Relaxed structures from a DFT study of interstitial Mo in ZnO (P63mc)

They can include metastable forms and reference structures, such as a clean host or a free molecule. Learned potentials proposed many of the starting structures, and made any amorphous part.

A periodic cell (MoO36Zn36, charge +4, atomic moments summing to 1.9 μB), relaxed in r2SCAN:
73
Lattice="9.7064 0 0 4.8532 8.406 0 0 0 10.4233" pbc="T T T"
Zn 6.5 1.847 0.036
Zn 8.084 4.663 0.012
Zn 11.335 4.656 0.018
Zn 9.703 7.471 0.009
Zn 3.226 1.84 0.077
Zn 4.87 4.682 0.07
Mo 4.859 8.393 1.019
O 3.23 1.849 2.039
O 6.492 1.852 1.993
O 4.859 4.678 2.034
O 8.098 4.659 1.966
O 11.319 4.659 1.97
O 9.709 7.454 1.964
O 9.739 1.651 2.128
O 13.126 7.542 2.102
O 6.301 7.563 2.268
Zn 9.707 3.694 2.535
Zn 8.047 6.548 2.511
Zn 11.346 6.537 2.53
Zn 4.867 0.92 2.576
Zn 3.235 3.729 2.574
Zn 6.477 3.722 2.581
Zn 7.92 1.011 2.905
Zn 1.798 1.005 2.976
Zn 4.856 6.34 2.969
O 4.885 0.945 4.544
O 3.252 3.724 4.541
O 6.472 3.697 4.549
O 9.72 3.698 4.519
O 8.095 6.529 4.513
O 11.36 6.54 4.515
O 8.092 0.925 4.812
O 1.647 0.942 4.938
O 4.852 6.499 4.929
Zn 8.088 4.648 5.07
Zn 11.343 4.657 5.087
Zn 9.723 7.479 5.072
Zn 6.558 7.408 5.214
Zn 3.385 1.936 5.26
Zn 6.416 1.898 5.291
Zn 9.681 1.939 5.278
Zn 4.868 4.507 5.263
Zn 12.865 7.448 5.289
O 8.032 4.614 7.052
O 11.384 4.617 7.067
O 9.709 7.517 7.054
O 3.303 1.887 7.239
O 4.855 4.577 7.243
Zn 1.677 0.964 7.315
O 6.432 1.872 7.258
O 9.7 1.892 7.386
Zn 4.846 6.446 7.356
O 6.501 7.44 7.404
O 12.908 7.447 7.389
Zn 8.019 0.966 7.7
Zn 9.705 3.903 7.671
Zn 8.259 6.416 7.662
Zn 11.167 6.426 7.676
Zn 4.851 0.89 7.895
Zn 3.217 3.724 7.904
Zn 6.489 3.726 7.897
Zn 6.612 7.392 9.518
Zn 9.779 2.031 9.59
Zn 12.819 7.328 9.608
O 9.71 3.876 9.666
O 8.213 6.456 9.656
O 11.198 6.452 9.669
O 4.851 0.933 9.85
O 3.251 3.718 9.863
O 6.466 3.727 9.851
O 8.221 0.855 9.953
O 4.877 6.718 10.14
O 1.468 0.811 10.159

A periodic cell (MoO36Zn36, charge +2, atomic moments summing to 1.9 μB), relaxed in r2SCAN:
73
Lattice="9.7064 0 0 4.8532 8.406 0 0 0 10.4233" pbc="T T T"
Zn 3.307 1.879 -0.001
Zn 4.878 4.62 0.022
Zn 8.068 4.679 0.032
Zn 11.331 4.673 0.034
Zn 9.69 7.485 0.03
Zn 6.539 1.834 0.101
Mo 9.433 0.141 1.298
O 10.012 1.996 1.705
O 12.958 7.127 1.674
O 3.33 1.878 1.966
O 4.897 4.608 1.99
O 8.065 4.698 1.999
O 11.321 4.666 1.99
O 9.666 7.473 1.997
O 6.29 7.586 2.035
O 6.521 1.845 2.079
Zn 4.888 0.926 2.647
Zn 3.24 3.736 2.582
Zn 9.689 3.76 2.577
Zn 11.288 6.533 2.578
Zn 8.036 6.564 2.595
Zn 6.492 3.712 2.669
Zn 1.801 1.101 2.793
Zn 4.782 6.32 2.818
Zn 7.946 1.008 3.065
O 9.671 3.715 4.546
O 8.047 6.56 4.547
O 11.328 6.582 4.55
O 4.859 0.96 4.611
O 3.232 3.743 4.55
O 6.453 3.721 4.63
O 1.614 0.984 4.69
O 4.8 6.53 4.712
O 8.044 0.957 4.949
Zn 11.311 4.678 5.109
Zn 8.062 4.692 5.185
Zn 6.457 7.487 5.212
Zn 9.673 7.491 5.177
Zn 3.278 1.918 5.269
Zn 9.72 1.921 5.345
Zn 4.835 4.619 5.272
Zn 6.376 1.923 5.406
Zn 12.892 7.44 5.379
O 11.346 4.643 7.079
O 9.665 7.5 7.143
O 3.295 1.884 7.221
O 4.866 4.608 7.224
O 8.044 4.683 7.152
O 6.478 7.466 7.179
O 9.736 1.885 7.341
O 6.496 1.851 7.356
O 12.928 7.428 7.379
Zn 9.693 3.836 7.712
Zn 11.204 6.473 7.705
Zn 1.705 0.913 7.754
Zn 8.115 0.922 7.849
Zn 3.215 3.744 7.841
Zn 4.917 6.467 7.758
Zn 8.095 6.529 7.794
Zn 4.863 0.912 7.897
Zn 6.488 3.732 7.901
O 9.69 3.905 9.688
O 11.161 6.464 9.68
O 1.717 0.917 9.753
O 3.227 3.749 9.814
O 4.916 6.472 9.76
O 8.116 6.52 9.78
O 4.927 0.932 9.86
O 6.502 3.68 9.867
Zn 12.841 7.222 9.947
O 8.219 0.862 10.021
Zn 9.896 2.084 10.002
Zn 6.545 7.434 10.275

A periodic cell (MoO36Zn36, charge +2, atomic moments summing to 3.4 μB), relaxed in r2SCAN:
73
Lattice="9.7064 0 0 4.8532 8.406 0 0 0 10.4233" pbc="T T T"
Zn 3.252 1.881 0.043
Zn 6.471 1.878 0.041
Zn 8.104 4.597 0.046
Zn 11.315 4.595 0.043
Zn 4.859 4.671 0.01
Zn 9.71 7.491 0
Mo 9.714 0.17 0.844
O 6.407 7.568 1.932
O 13.019 7.567 1.922
O 3.244 1.886 2.003
O 6.474 1.882 2.001
O 4.855 4.692 1.967
O 8.091 4.669 1.997
O 11.324 4.67 1.995
O 9.709 7.491 1.959
O 9.712 1.748 2.16
Zn 4.856 0.949 2.623
Zn 6.45 3.746 2.624
Zn 9.707 3.703 2.592
Zn 3.255 3.751 2.625
Zn 8.106 6.542 2.58
Zn 11.313 6.544 2.576
Zn 4.854 6.447 2.742
Zn 1.764 1.018 2.863
Zn 7.949 1.013 2.864
O 8.08 6.564 4.532
O 11.351 6.566 4.527
O 4.865 0.963 4.583
O 3.273 3.745 4.582
O 6.445 3.743 4.582
O 9.715 3.709 4.576
O 4.862 6.545 4.654
O 1.642 0.943 4.778
O 8.088 0.943 4.778
Zn 8.079 4.678 5.107
Zn 11.35 4.683 5.112
Zn 9.718 7.493 5.136
Zn 3.303 1.918 5.278
Zn 6.43 1.917 5.279
Zn 9.72 1.897 5.315
Zn 4.86 4.668 5.286
Zn 6.493 7.44 5.27
Zn 12.94 7.439 5.269
O 8.034 4.655 7.079
O 11.38 4.654 7.081
O 9.705 7.5 7.107
O 3.255 1.882 7.251
O 6.453 1.88 7.251
O 4.856 4.688 7.259
O 6.478 7.419 7.257
O 12.935 7.417 7.257
O 9.708 1.865 7.385
Zn 9.707 3.909 7.618
Zn 1.708 0.866 7.725
Zn 8.001 0.866 7.721
Zn 8.152 6.489 7.7
Zn 11.256 6.489 7.699
Zn 4.851 0.912 7.845
Zn 6.472 3.748 7.842
Zn 3.236 3.752 7.841
Zn 4.853 6.528 7.866
Zn 9.709 2.048 9.491
O 9.707 3.88 9.644
O 8.265 6.398 9.676
O 11.152 6.399 9.675
O 4.858 0.938 9.819
O 3.242 3.739 9.817
O 6.473 3.737 9.817
O 1.574 0.86 9.893
O 8.14 0.856 9.889
O 4.859 6.689 9.934
Zn 12.656 7.252 10.246
Zn 6.769 7.263 10.259

A periodic cell (MoO36Zn36, atomic moments summing to 1.9 μB), relaxed in r2SCAN:
73
Lattice="9.7064 0 0 4.8532 8.406 0 0 0 10.4233" pbc="T T T"
Zn 3.25 1.864 0.026
Zn 6.462 1.86 0.02
Zn 8.097 4.619 0.015
Zn 11.338 4.618 0.011
Mo 9.707 0.277 0.733
O 9.711 7.496 1.95
O 6.424 7.59 1.921
O 13 7.589 1.916
O 3.256 1.904 1.993
O 6.462 1.903 1.988
O 4.862 4.726 1.955
O 8.114 4.66 1.972
O 11.315 4.659 1.969
O 9.715 1.688 2.303
Zn 4.858 0.957 2.62
Zn 9.712 3.664 2.606
Zn 3.266 3.769 2.613
Zn 6.453 3.767 2.612
Zn 8.102 6.542 2.567
Zn 11.316 6.541 2.565
Zn 4.857 6.515 2.699
Zn 1.791 0.996 2.853
Zn 7.925 0.998 2.852
O 8.078 6.559 4.518
O 11.349 6.56 4.515
O 4.861 0.961 4.583
O 3.282 3.733 4.574
O 6.442 3.729 4.573
O 9.716 3.691 4.585
O 4.86 6.549 4.628
O 1.659 0.934 4.768
O 8.062 0.933 4.766
Zn 8.08 4.671 5.088
Zn 11.353 4.675 5.09
Zn 9.715 7.486 5.131
Zn 3.292 1.908 5.304
Zn 6.433 1.906 5.306
Zn 9.714 1.852 5.314
Zn 4.865 4.679 5.27
Zn 6.491 7.443 5.275
Zn 12.939 7.443 5.274
O 8.037 4.656 7.054
O 11.38 4.652 7.053
O 9.706 7.491 7.097
O 4.857 4.693 7.248
O 6.477 7.44 7.243
O 12.933 7.433 7.241
O 9.708 1.841 7.335
O 3.241 1.867 7.266
O 6.471 1.864 7.269
Zn 9.707 3.811 7.544
Zn 8.136 6.492 7.694
Zn 11.27 6.487 7.691
Zn 4.853 0.906 7.835
Zn 8.056 0.884 7.849
Zn 3.231 3.746 7.824
Zn 6.479 3.745 7.825
Zn 1.654 0.89 7.853
Zn 4.853 6.549 7.866
O 9.715 4.033 9.509
O 8.264 6.405 9.656
O 11.142 6.402 9.653
O 4.853 0.932 9.806
O 3.253 3.733 9.804
O 6.473 3.731 9.805
O 1.722 0.732 9.864
O 7.977 0.71 9.859
O 4.851 6.7 9.908
Zn 9.706 2.292 9.998
Zn 6.769 7.202 10.346
Zn 12.641 7.188 10.343
Zn 4.865 4.685 10.418
Zn 9.706 7.492 10.406

A periodic cell (MoO36Zn36, charge +6), relaxed in r2SCAN:
73
Lattice="9.7064 0 0 4.8532 8.406 0 0 0 10.4233" pbc="T T T"
Zn 6.497 1.879 0.041
Zn 4.875 4.697 0.044
Zn 3.232 1.864 0.051
Mo 9.693 0.013 1.142
O 8.095 4.671 1.944
O 11.333 4.672 1.946
O 9.714 7.477 1.945
O 3.238 1.867 2.004
O 6.504 1.856 1.991
O 4.866 4.691 1.997
O 9.718 1.596 2.122
O 6.244 7.625 2.116
O 13.193 7.615 2.111
Zn 9.713 3.778 2.534
Zn 8.122 6.525 2.519
Zn 11.291 6.517 2.537
Zn 4.867 0.933 2.558
Zn 3.242 3.745 2.559
Zn 6.482 3.734 2.553
Zn 1.906 1.072 3.029
Zn 7.826 1.088 3.042
Zn 4.885 6.238 3.027
O 4.876 0.955 4.519
O 3.267 3.741 4.52
O 6.481 3.729 4.516
O 9.727 3.73 4.494
O 8.084 6.559 4.483
O 11.365 6.56 4.492
O 1.648 0.949 4.911
O 8.104 0.951 4.91
O 4.879 6.532 4.903
Zn 8.091 4.674 5.075
Zn 11.363 4.675 5.087
Zn 9.724 7.496 5.076
Zn 3.405 1.965 5.278
Zn 6.343 1.96 5.287
Zn 9.731 1.995 5.266
Zn 4.878 4.505 5.276
Zn 6.59 7.426 5.281
Zn 12.874 7.426 5.262
O 8.047 4.643 7.045
O 9.72 7.54 7.045
O 11.4 4.639 7.054
O 3.316 1.907 7.239
O 6.427 1.903 7.247
O 4.872 4.587 7.237
Zn 1.711 0.974 7.354
Zn 8.034 0.973 7.35
O 9.724 1.893 7.418
Zn 4.877 6.442 7.356
O 6.506 7.459 7.423
O 12.947 7.457 7.406
Zn 9.72 3.942 7.671
Zn 8.277 6.441 7.678
Zn 11.164 6.441 7.673
Zn 4.867 0.903 7.899
Zn 3.227 3.75 7.903
Zn 6.516 3.75 7.899
Zn 9.753 2.018 9.528
Zn 12.846 7.393 9.514
Zn 6.622 7.418 9.558
O 9.728 3.865 9.661
O 8.22 6.485 9.665
O 11.239 6.488 9.661
O 4.871 0.958 9.852
O 3.265 3.736 9.855
O 6.486 3.743 9.852
O 1.408 0.81 10.272
O 8.353 0.796 10.258
O 4.871 6.816 10.259
Zn 8.114 4.678 10.409
Zn 11.348 4.681 10.41
Zn 9.733 7.488 10.41

A periodic cell (MoO36Zn36, charge +1, atomic moments summing to 1.3 μB), relaxed in r2SCAN:
73
Lattice="9.7064 0 0 4.8532 8.406 0 0 0 10.4233" pbc="T T T"
Zn 6.479 1.838 0.024
Zn 3.247 1.864 0.024
Zn 8.091 4.621 0.021
Zn 11.337 4.621 0.014
Mo 9.674 0.292 0.734
O 6.417 7.604 1.905
O 13.002 7.587 1.914
O 3.255 1.905 1.989
O 6.465 1.9 1.989
O 4.868 4.726 1.952
O 8.119 4.659 1.978
O 11.313 4.655 1.973
O 9.708 7.496 1.954
O 9.718 1.669 2.267
Zn 4.857 0.958 2.625
Zn 9.713 3.65 2.608
Zn 3.273 3.77 2.613
Zn 6.457 3.764 2.614
Zn 8.091 6.548 2.565
Zn 11.314 6.541 2.569
Zn 4.865 6.517 2.692
Zn 1.795 0.996 2.856
Zn 7.925 0.996 2.854
O 8.075 6.556 4.517
O 11.345 6.555 4.518
O 4.862 0.957 4.587
O 3.283 3.736 4.572
O 6.446 3.722 4.575
O 9.715 3.694 4.587
O 4.863 6.547 4.62
O 1.661 0.936 4.772
O 8.066 0.927 4.767
Zn 8.076 4.672 5.097
Zn 11.355 4.672 5.101
Zn 9.711 7.482 5.138
Zn 3.296 1.911 5.303
Zn 6.435 1.897 5.311
Zn 9.714 1.85 5.307
Zn 4.87 4.676 5.267
Zn 6.489 7.443 5.272
Zn 12.939 7.435 5.27
O 8.027 4.662 7.062
O 11.383 4.654 7.065
O 9.704 7.487 7.106
O 4.864 4.686 7.246
O 6.472 7.449 7.244
O 12.936 7.426 7.238
O 3.245 1.871 7.267
O 6.474 1.855 7.273
O 9.699 1.853 7.341
Zn 9.7 3.828 7.538
Zn 8.129 6.498 7.7
Zn 11.271 6.49 7.702
Zn 1.652 0.902 7.832
Zn 4.853 0.903 7.843
Zn 8.058 0.872 7.845
Zn 6.481 3.733 7.831
Zn 3.236 3.751 7.827
Zn 4.855 6.542 7.861
O 9.712 4.051 9.511
O 8.251 6.409 9.667
O 11.147 6.409 9.666
O 4.852 0.935 9.815
O 3.253 3.736 9.81
O 6.477 3.714 9.815
O 8.011 0.7 9.868
O 1.682 0.759 9.868
Zn 9.711 2.298 9.939
O 4.855 6.697 9.902
Zn 6.759 7.227 10.325
Zn 12.664 7.176 10.341
Zn 4.873 4.682 10.412
Zn 9.704 7.493 10.41

A periodic cell (MoO36Zn36, charge +1, atomic moments summing to 2.8 μB), relaxed in r2SCAN:
73
Lattice="9.7064 0 0 4.8532 8.406 0 0 0 10.4233" pbc="T T T"
Zn 3.251 1.879 0.043
Zn 6.466 1.879 0.042
Zn 8.1 4.598 0.045
Zn 11.315 4.596 0.042
Zn 4.856 4.676 0.011
Zn 9.706 7.489 -0.001
Mo 9.709 0.159 0.837
O 6.403 7.569 1.934
O 13.022 7.568 1.925
O 3.248 1.887 2.003
O 6.475 1.886 2.002
O 4.857 4.696 1.969
O 8.095 4.669 1.997
O 11.327 4.67 1.995
O 9.711 7.491 1.958
O 9.716 1.744 2.145
Zn 4.859 0.949 2.623
Zn 9.71 3.699 2.583
Zn 3.258 3.752 2.624
Zn 6.452 3.751 2.624
Zn 8.102 6.546 2.576
Zn 11.319 6.546 2.572
Zn 4.856 6.449 2.752
Zn 1.766 1.017 2.86
Zn 7.955 1.016 2.86
O 8.078 6.562 4.529
O 11.352 6.564 4.525
O 4.865 0.962 4.583
O 3.273 3.741 4.582
O 6.442 3.742 4.583
O 9.715 3.703 4.566
O 4.86 6.542 4.665
O 1.642 0.941 4.775
O 8.089 0.943 4.775
Zn 8.082 4.675 5.101
Zn 11.348 4.68 5.105
Zn 9.718 7.491 5.131
Zn 3.3 1.914 5.28
Zn 6.432 1.915 5.28
Zn 9.722 1.895 5.321
Zn 4.858 4.665 5.29
Zn 6.493 7.44 5.273
Zn 12.938 7.442 5.272
O 8.035 4.655 7.071
O 11.381 4.654 7.074
O 9.707 7.503 7.101
O 3.256 1.882 7.251
O 6.457 1.881 7.252
O 4.856 4.692 7.263
O 6.479 7.423 7.259
O 12.934 7.422 7.259
O 9.712 1.864 7.383
Zn 9.707 3.907 7.616
Zn 8.004 0.869 7.745
Zn 8.154 6.49 7.694
Zn 11.257 6.489 7.696
Zn 1.71 0.868 7.751
Zn 4.855 0.913 7.844
Zn 3.235 3.752 7.842
Zn 6.474 3.752 7.842
Zn 4.853 6.534 7.871
Zn 9.709 2.051 9.499
O 9.704 3.885 9.639
O 8.268 6.393 9.666
O 11.142 6.393 9.668
O 4.857 0.937 9.818
O 3.241 3.738 9.816
O 6.468 3.738 9.817
O 1.575 0.856 9.9
O 8.136 0.853 9.896
O 4.853 6.693 9.938
Zn 6.772 7.256 10.259
Zn 12.641 7.256 10.251

A periodic cell (MoO36Zn36, charge +3, atomic moments summing to 2.8 μB), relaxed in r2SCAN:
73
Lattice="9.7064 0 0 4.8532 8.406 0 0 0 10.4233" pbc="T T T"
Zn 6.481 1.858 0.047
Zn 3.249 1.862 0.054
Zn 11.342 4.646 0.053
Zn 4.864 4.656 0.05
Zn 8.069 4.658 0.054
Zn 9.691 7.481 0.051
Mo 4.895 8.388 0.89
O 3.239 1.847 2.012
O 6.491 1.847 2
O 11.333 4.649 1.998
O 4.863 4.669 2.005
O 8.094 4.655 1.999
O 9.711 7.452 1.997
O 13.07 7.519 2.026
O 9.731 1.713 2.074
O 6.355 7.543 2.116
Zn 4.868 0.923 2.609
Zn 3.255 3.716 2.614
Zn 6.466 3.713 2.611
Zn 9.71 3.676 2.557
Zn 8.05 6.545 2.556
Zn 11.363 6.535 2.555
Zn 7.984 0.974 2.842
Zn 1.749 0.997 2.895
Zn 4.851 6.39 2.866
O 9.719 3.689 4.542
O 8.072 6.541 4.545
O 11.365 6.542 4.536
O 4.871 0.944 4.568
O 3.266 3.717 4.574
O 6.461 3.708 4.57
O 1.641 0.93 4.829
O 8.096 0.921 4.772
O 4.862 6.517 4.799
Zn 8.09 4.649 5.08
Zn 11.345 4.655 5.095
Zn 9.72 7.473 5.084
Zn 3.324 1.896 5.267
Zn 6.435 1.885 5.261
Zn 9.708 1.901 5.302
Zn 4.87 4.587 5.266
Zn 6.521 7.433 5.298
Zn 12.911 7.441 5.304
O 8.04 4.62 7.064
O 11.372 4.633 7.079
O 9.708 7.509 7.068
O 3.284 1.876 7.241
O 6.447 1.866 7.237
O 4.856 4.611 7.241
O 9.704 1.894 7.364
O 6.499 7.438 7.383
O 12.907 7.438 7.352
Zn 1.677 0.968 7.648
Zn 8.036 0.943 7.712
Zn 9.705 3.877 7.67
Zn 8.235 6.431 7.656
Zn 4.834 6.451 7.686
Zn 11.196 6.454 7.684
Zn 4.861 0.897 7.86
Zn 3.221 3.729 7.864
Zn 6.484 3.721 7.856
Zn 6.661 7.361 9.634
Zn 9.721 2.091 9.739
O 9.702 3.918 9.677
O 8.243 6.432 9.668
O 11.159 6.434 9.685
O 4.863 0.923 9.829
O 3.24 3.728 9.833
O 6.476 3.721 9.826
Zn 12.742 7.335 9.802
O 1.557 0.887 9.885
O 8.181 0.871 9.883
O 4.857 6.611 9.888

A periodic cell (MoO36Zn36, charge +5, atomic moments summing to 0.9 μB), relaxed in r2SCAN:
73
Lattice="9.7064 0 0 4.8532 8.406 0 0 0 10.4233" pbc="T T T"
Zn 3.236 1.87 0.055
Zn 6.507 1.876 0.05
Zn 4.876 4.719 0.071
Mo 9.723 0.057 1.093
O 3.237 1.866 2.015
O 6.499 1.865 2.011
O 4.867 4.695 2.025
O 8.1 4.672 1.953
O 11.333 4.67 1.953
O 9.722 7.468 1.954
O 9.723 1.622 2.07
O 6.28 7.572 2.19
O 13.166 7.573 2.177
Zn 9.713 3.772 2.54
Zn 8.085 6.546 2.505
Zn 11.356 6.545 2.51
Zn 4.869 0.93 2.56
Zn 3.244 3.742 2.568
Zn 6.484 3.739 2.571
Zn 1.898 0.981 2.983
Zn 7.833 0.976 2.983
Zn 4.862 6.317 3
O 4.873 0.953 4.528
O 3.262 3.732 4.533
O 6.485 3.73 4.536
O 9.727 3.725 4.503
O 8.098 6.55 4.494
O 11.363 6.555 4.496
O 1.65 0.94 4.888
O 8.094 0.943 4.885
O 4.874 6.514 4.943
Zn 8.096 4.673 5.081
Zn 11.36 4.675 5.082
Zn 9.73 7.491 5.072
Zn 9.725 1.97 5.239
Zn 3.383 1.948 5.27
Zn 6.366 1.946 5.272
Zn 4.875 4.507 5.27
Zn 6.585 7.419 5.252
Zn 12.875 7.426 5.262
O 8.046 4.642 7.057
O 11.404 4.644 7.057
O 9.723 7.539 7.051
O 3.313 1.906 7.24
O 6.426 1.905 7.244
O 4.871 4.588 7.245
Zn 4.87 6.45 7.348
Zn 1.703 0.976 7.369
Zn 8.033 0.977 7.398
O 9.721 1.907 7.377
O 6.508 7.46 7.421
O 12.939 7.462 7.424
Zn 9.725 3.945 7.668
Zn 8.272 6.445 7.677
Zn 11.172 6.446 7.683
Zn 4.868 0.907 7.902
Zn 3.23 3.749 7.909
Zn 6.508 3.748 7.906
Zn 9.733 2.019 9.518
Zn 6.632 7.423 9.563
Zn 12.826 7.422 9.562
O 9.728 3.873 9.658
O 8.223 6.478 9.666
O 11.235 6.479 9.669
O 4.872 0.958 9.855
O 3.276 3.749 9.862
O 6.474 3.753 9.861
O 1.458 0.846 10.178
O 8.285 0.851 10.172
O 4.874 6.845 10.265
Zn 8.11 4.673 10.42
Zn 11.349 4.673 10.421
Zn 9.729 7.489 10.42

A periodic cell (MoO36Zn36, charge +6), relaxed in r2SCAN:
73
Lattice="9.7064 0 0 4.8532 8.406 0 0 0 10.4233" pbc="T T T"
Zn 9.868 1.798 0.022
Zn 4.802 4.72 0.014
Zn 8.24 4.956 0.313
Zn 6.321 1.582 0.353
O 3.189 1.861 1.871
O 9.727 1.864 1.921
O 11.274 4.718 1.859
O 9.712 7.491 1.896
O 12.886 7.497 1.865
O 6.461 7.551 1.865
Zn 6.464 3.763 2.088
O 4.798 4.717 2.134
O 6.458 1.831 2.291
O 8.129 4.737 2.273
Zn 3.098 3.689 2.444
Zn 4.845 6.699 2.438
Zn 4.656 0.871 2.596
Zn 8.229 0.861 2.566
Zn 1.622 0.951 2.63
Zn 9.832 3.665 2.556
Zn 11.301 6.555 2.554
Zn 8.055 6.762 2.563
Zn 4.671 4.798 4.363
Zn 6.469 1.677 4.466
O 3.184 3.696 4.459
Zn 8.286 4.826 4.467
O 4.894 6.636 4.459
O 11.313 6.56 4.519
O 4.774 0.941 4.571
O 8.163 0.924 4.567
O 1.615 0.969 4.576
O 9.759 3.708 4.558
O 8.068 6.661 4.552
O 6.458 3.759 4.976
Zn 11.359 4.712 5.132
Zn 12.943 7.439 5.122
Zn 3.203 1.899 5.197
Zn 9.735 1.878 5.194
Zn 6.454 7.536 5.192
Zn 9.734 7.488 5.2
Mo 6.428 3.812 6.78
O 11.395 4.716 7.105
O 12.958 7.402 7.096
O 3.288 1.921 7.16
O 9.658 1.919 7.187
O 6.471 7.462 7.155
O 9.717 7.503 7.161
O 4.981 4.632 7.313
O 7.92 4.621 7.33
O 6.526 2.165 7.43
Zn 1.647 0.956 7.693
Zn 8.268 0.733 7.762
Zn 4.763 0.893 7.844
Zn 9.937 3.737 7.754
Zn 11.316 6.561 7.764
Zn 4.869 6.659 7.85
Zn 8.102 6.696 7.838
Zn 3.16 3.711 7.851
Zn 7.791 2.933 9.197
O 1.651 0.949 9.64
O 8.046 1.043 9.743
O 9.553 3.728 9.72
O 11.304 6.558 9.707
O 4.858 0.954 9.768
O 3.229 3.777 9.777
O 4.845 6.552 9.777
O 8.089 6.568 9.763
Zn 3.218 1.884 10.348
Zn 11.313 4.726 10.347
Zn 6.471 7.532 10.341
O 6.531 3.719 10.38
Zn 12.905 7.448 10.351
Zn 9.723 7.482 10.37

A periodic cell (MoO36Zn36, charge +5, atomic moments summing to 0.9 μB), relaxed in r2SCAN:
73
Lattice="9.7064 0 0 4.8532 8.406 0 0 0 10.4233" pbc="T T T"
Zn 11.513 4.788 0.009
Zn 6.311 1.787 0.1
Zn 9.861 1.428 0.447
Zn 7.778 5.034 0.433
O 3.248 1.875 1.909
O 4.921 4.694 1.858
O 11.373 4.708 1.944
O 6.489 7.487 1.929
O 9.701 7.49 1.919
O 12.984 7.53 1.851
O 6.444 1.865 2.001
O 9.7 1.848 2.267
O 8.056 4.689 2.252
Zn 3.301 3.731 2.497
Zn 9.785 3.799 2.517
Zn 4.867 6.559 2.547
Zn 11.341 6.611 2.498
Zn 4.811 0.919 2.624
Zn 1.782 0.878 2.669
Zn 7.96 0.872 2.671
Zn 6.356 3.674 2.679
Zn 8.11 6.698 2.684
O 3.306 3.704 4.454
O 4.883 6.565 4.507
O 11.322 6.63 4.455
O 1.662 0.926 4.625
O 4.826 0.927 4.577
O 8.04 0.928 4.65
O 9.736 3.769 4.647
O 8.085 6.59 4.64
Zn 9.707 1.802 4.662
O 6.432 3.705 4.656
Zn 8.017 4.715 4.733
Zn 11.556 4.814 4.971
Zn 4.819 4.728 5.138
Zn 12.967 7.426 5.138
Zn 6.403 1.833 5.214
Zn 3.26 1.906 5.221
Zn 9.735 7.489 5.218
Zn 6.45 7.48 5.263
Zn 9.826 3.764 6.632
O 11.397 4.713 6.977
O 4.749 4.714 7.117
O 12.924 7.359 7.117
O 6.435 1.847 7.23
O 3.156 1.864 7.183
O 9.659 7.41 7.18
O 6.467 7.471 7.227
O 8.158 4.404 7.549
Zn 7.955 0.734 7.569
O 9.512 2.046 7.57
Zn 6.231 3.723 7.573
Zn 1.586 0.926 7.827
Zn 4.751 0.876 7.766
Zn 3.162 3.723 7.763
Zn 4.852 6.539 7.78
Zn 8.066 6.501 7.816
Zn 11.267 6.481 7.762
Mo 8.575 3.087 8.98
O 4.828 0.924 9.727
O 8.149 1.252 9.73
O 6.763 3.647 9.716
O 3.276 3.745 9.729
O 4.887 6.569 9.748
O 11.343 6.582 9.728
O 1.602 0.953 9.792
O 8.095 6.526 9.782
O 9.724 3.755 10.079
Zn 12.96 7.439 10.343
Zn 3.248 1.88 10.38
Zn 4.82 4.723 10.352
Zn 6.505 7.494 10.389
Zn 9.715 7.485 10.388

A periodic cell (MoO36Zn36, charge +4, atomic moments summing to 1.8 μB), relaxed in r2SCAN:
73
Lattice="9.7064 0 0 4.8532 8.406 0 0 0 10.4233" pbc="T T T"
Zn 4.907 4.715 0.051
Zn 11.249 4.718 0.053
Zn 8.078 8.351 1.285
O 3.223 1.831 1.775
O 6.492 1.917 1.939
O 9.657 1.917 1.939
O 8.078 4.669 1.915
O 12.928 7.49 1.942
O 4.847 4.687 1.988
O 11.31 4.681 1.99
O 6.479 7.522 1.968
O 9.675 7.518 1.968
Zn 3.227 3.749 2.544
Zn 8.075 0.937 2.584
Zn 6.474 3.767 2.61
Zn 9.678 3.764 2.61
Zn 4.789 6.54 2.623
Zn 11.355 6.534 2.617
Zn 1.401 1.02 2.747
Zn 5.051 1.014 2.758
Zn 8.062 6.33 2.802
O 8.081 0.966 4.539
O 3.226 3.75 4.541
O 6.489 3.782 4.562
O 9.674 3.782 4.562
O 4.851 6.582 4.563
O 11.313 6.583 4.56
O 1.603 0.97 4.666
O 4.852 0.968 4.674
O 8.081 6.574 4.672
Zn 3.227 1.911 5.016
Zn 4.868 4.706 5.141
Zn 11.295 4.708 5.139
Zn 6.532 1.946 5.212
Zn 9.634 1.944 5.206
Zn 12.936 7.52 5.181
Zn 8.083 4.678 5.286
Zn 6.442 7.47 5.253
Zn 9.724 7.465 5.253
O 4.856 4.671 7.12
O 11.293 4.676 7.119
O 12.933 7.509 7.141
O 6.488 1.929 7.173
O 9.661 1.931 7.168
O 8.079 4.73 7.244
O 6.455 7.468 7.227
O 9.709 7.472 7.228
Zn 3.219 3.86 7.633
Zn 1.474 0.911 7.665
Zn 4.958 0.919 7.657
Zn 4.799 6.527 7.726
Zn 11.362 6.528 7.728
Zn 8.076 0.945 7.779
O 3.217 1.885 7.779
Zn 6.467 3.784 7.808
Zn 9.69 3.782 7.805
Zn 8.084 6.579 7.832
O 4.745 6.488 9.712
O 11.414 6.49 9.712
O 1.55 0.935 9.801
O 4.875 0.938 9.801
O 8.07 0.947 9.755
O 3.228 3.788 9.841
O 6.459 3.784 9.783
O 9.698 3.784 9.781
Mo 3.211 1.899 9.9
O 8.078 6.702 9.886
Zn 6.272 7.375 10.296
Zn 9.882 7.371 10.291
Zn 6.546 1.948 10.413
Zn 9.592 1.949 10.416
Zn 8.08 4.737 10.381
Zn 12.933 7.513 10.409
